Relaxed structures: InGa2P3

Biaxial strain was applied to InGa2P3 in the (11-20) plane. Positive strain is tensile. Indices refer to the conventional cell of the ordered crystal (P3m1). On the cubic axes of the simpler crystal in which Ga and In aren't told apart, (11-20) is of the type {110}. The atoms and the rest of the lattice relaxed, so that the only stress is the imposed one.

InGa2P3 (P3m1), relaxed in PBE:
{"group": "P3m1", "cell": {"a": 3.999, "c": 9.833}, "sites": [["Ga", "1b", "1/3", "2/3", 0.3399], ["Ga", "1c", "2/3", "1/3", 0.6596], ["In", "1a", 0, 0, 0.9984], ["P", "1a", 0, 0, 0.7369], ["P", "1b", "1/3", "2/3", 0.0984], ["P", "1c", "2/3", "1/3", 0.4168]]}

InGa2P3 (P3m1), -1.2% biaxial strain in the (11-20) plane, relaxed in PBE:
{"group": "Cm", "cell": {"a": 6.843, "b": 4.028, "c": 9.715, "beta": 90.0}, "sites": [["Ga", "2a", 0.1666, 0.5, 0.6601], ["Ga", "2a", 0.3325, 0, 0.3405], ["In", "2a", 0.4981, 0.5, 0.9987], ["P", "2a", 0.0014, 0, 0.7363], ["P", "2a", 0.1673, 0.5, 0.4163], ["P", "2a", 0.3341, 0, 0.0981]]}

InGa2P3 (P3m1), -2.4% biaxial strain in the (11-20) plane, relaxed in PBE:
{"group": "Cm", "cell": {"a": 6.76, "b": 4.06, "c": 9.597, "beta": 90.0}, "sites": [["Ga", "2a", 0.1668, 0.5, 0.6607], ["Ga", "2a", 0.3314, 0, 0.3412], ["In", "2a", 0.4957, 0.5, 0.9991], ["P", "2a", 0.0034, 0, 0.7356], ["P", "2a", 0.1681, 0.5, 0.4158], ["P", "2a", 0.3347, 0, 0.0976]]}

InGa2P3 (P3m1), -3.6% biaxial strain in the (11-20) plane, relaxed in PBE:
{"group": "Cm", "cell": {"a": 6.677, "b": 4.096, "c": 9.479, "beta": 90.0}, "sites": [["Ga", "2a", 0.1674, 0.5, 0.6614], ["Ga", "2a", 0.3299, 0, 0.342], ["In", "2a", 0.4928, 0.5, 0.9995], ["P", "2a", 0.0061, 0, 0.7348], ["P", "2a", 0.1687, 0.5, 0.4151], ["P", "2a", 0.3352, 0, 0.0971]]}

InGa2P3 (P3m1), -3.6% biaxial strain in the (11-20) plane, other dimensions held, relaxed in PBE:
{"group": "Cm", "cell": {"a": 6.677, "b": 3.999, "c": 9.479, "beta": 90.0}, "sites": [["Ga", "2a", 0.1671, 0.5, 0.6609], ["Ga", "2a", 0.3311, 0, 0.3419], ["In", "2a", 0.4954, 0.5, 0.9983], ["P", "2a", 0.004, 0, 0.735], ["P", "2a", 0.168, 0.5, 0.4157], ["P", "2a", 0.3344, 0, 0.0982]]}
